Computed properties of Co4Ir2Ni3 (C2/m)

Co4Ir2Ni3 was derived from Ir2Ni (P-3m1) by replacing 66.7% of the Ir by Co in an ordered pattern.

How was it computed?
Structure relaxed by r2SCAN in our DFT code. Relaxed separately: PBEsol (our DFT code).

Computing times, on virtual CPUs of a shared AMD EPYC server
Method | k-points | One run
r2SCAN (our DFT code) | 8×8×5 | 88 s on 2 CPUs
PBEsol (our DFT code) | 8×8×5 | 1.8 min on 1 CPU
r2SCAN (our DFT code, second run) | 8×8×5 | 1.8 min on 1 CPU
HSE06 (our DFT code) | 8×8×5 | 2.2 min on 16 CPUs
PBEsol+DMFT (w2dynamics) | 8×8×6 | not given
One run is the wall time to compute the 9-atom cell from scratch, at fixed geometry with those k-points, plus any analysis of its bands, orbitals and charges, which differs between methods. DMFT's k-points and times are for primitive cells, which can have fewer atoms, and one run covers its bands and all the iterations of its loop.

r2SCAN tends to overstate a metal's moments. Bulk Co4Ir2Ni3 was computed with parallel spins. At its relaxed geometry under PBEsol, the lower of two antiparallel starts ends within 15 meV per magnetic atom, so the true order is left open. That test may not hold for r2SCAN, which finds much larger moments.

Where are the atoms?
The crystal is monoclinic (C2/m). Its primitive cell in POSCAR format:
Co4Ir2Ni3
1.0
3.8196 -2.2023 0.0102
-3.8196 -2.2023 0.0102
0 0.028 -6.2523
Ni Ir Co
3 2 4
Direct
0.9958 0.0042 0
0.3376 0.6624 0
0.6667 0.3333 0
0.3371 0.0038 0.3289
0.9962 0.6629 0.6711
0.6659 0.6676 0.3321
0.0009 0.3326 0.3321
0.3324 0.3341 0.6679
0.6674 0.9991 0.6679

What is known of its stability?
At 0 K, r2SCAN finds no imaginary vibration at the zone centre. Its r2SCAN energy of mixing from Ir2Ni and Co2Ni in the P-3m1 structure is +10 meV/atom.

What does the calculation predict?
Property | Method and value
Formation energy (eV/atom) | r2SCAN gives 0.019, PBEsol gives 0.041
Spin moment per atom (μB) | r2SCAN gives 1.29, PBEsol gives 0.80
Volume per atom (Å³) | r2SCAN gives 11.69, PBEsol gives 11.24
Bulk modulus (GPa) | PBEsol gives 204

It has no band gap in r2SCAN, and the states at the Fermi level are mainly Co d and Ni d. LDA in the program VASP disagrees on the spin moment per atom, giving 0.34 μB. VdW-DF2 in the program VASP disagrees on the volume per atom, giving 12.80 Å³. Dynamical mean-field theory (PBEsol+DMFT in w2dynamics; U = 7.3 eV and J = 0.88 eV on Co d; U = 8.5 eV and J = 0.93 eV on Ni d) describes the paramagnet at 600 K. Such results depend on U and J. The paramagnet is a Fermi liquid. It has a mass enhancement of 1.9 and no large unscreened d moment.